Relaxed structures: Mn13Fe3

In Mn13Fe3, every Mn atom was replaced by Ti, Co or Re. Each began in the structure of Mn13Fe3, and the atoms and the lattice relaxed within its symmetry.

Re13Fe3 (Amm2), held on the lattice of Mn13Fe3, relaxed in PBEsol:
{"group": "Amm2", "cell": {"a": 7.006, "b": 6.869, "c": 7.008}, "sites": [["Fe", "2b", 0.5, 0, 0.5104], ["Fe", "4c", 0.2523, 0, 0.755], ["Re", "2a", 0, 0, 0.0012], ["Re", "2a", 0, 0, 0.5136], ["Re", "2b", 0.5, 0, 0.0038], ["Re", "4c", 0.2576, 0, 0.2596], ["Re", "4d", 0, 0.2459, 0.7576], ["Re", "4e", 0.5, 0.2358, 0.7539], ["Re", "8f", 0.255, 0.2447, 0.5079]]}
